Crystal record: MnCr7 (I4/mmm)

This crystal was built from VCr7 (I4/mmm) by replacing V by Mn.

Method
Structure relaxed by r2SCAN in our DFT code. Also run on that structure: PBEsol+SOC (VASP) and all-electron LDA (FLEUR). Relaxed separately: the machine-learned potential PET-OMat-S.

Computing times, on virtual CPUs of a shared AMD EPYC server
Method | k-points | One run
r2SCAN (our DFT code) | 10×10×10 | 2.8 min on 1 CPU
PBEsol+SOC (VASP) | 10×10×10 | not given
LDA (FLEUR) | 10×10×10 | not given
r2SCAN+rVV10 (our DFT code) | 10×10×10 | 2.3 min on 1 CPU
PET-OMat-S | n/a | under 1 s on 1 CPU
One run is the wall time to compute the 8-atom cell from scratch, at fixed geometry with those k-points, plus any analysis of its bands, orbitals and charges, which differs between methods.

r2SCAN tends to overstate a metal's moments. The formation energy's elemental references include antiferromagnetic fcc Mn. The density of states is a broadened average over interpolated bands, and can be 20% or more from the value at the Fermi level itself. Bulk MnCr7 was computed with parallel spins. At its relaxed geometry under PBEsol, one antiparallel start ends within 15 meV per magnetic atom, so the true order is left open. That test may not hold for r2SCAN, which finds much larger moments. A review of the runs doubts the density of states from PBEsol+SOC (VASP) and LDA (FLEUR), as the run may have ended in a false, metastable or unconverged electronic or spin state.

Structure
The crystal is tetragonal, I4/mmm (No. 139), with a = 4.209 Å, c = 11.911 Å. Its sites are Mn 2a (0, 0, 0); Cr 2b (0, 0, 1/2), 4e (0, 0, 0.2502), 8g (0, 1/2, 0.1257).

Properties
Property | Method and value
Formation energy (eV/atom) | PET-OMat-S gives 0.006
Volume per atom (Å³) | PET-OMat-S gives 11.51
Bulk modulus (GPa) | PET-OMat-S gives 184
Density of states at E_F (states/eV per atom) | PBEsol+SOC gives 1.21, LDA gives 1.20

r2SCAN-L in the program VASP has no result, as it failed a test of convergence. The hybrid HSE03 in our DFT code has no result, as its electronic state failed the program's own checks.

Stability
At 0 K, r2SCAN finds no imaginary vibration at the zone centre.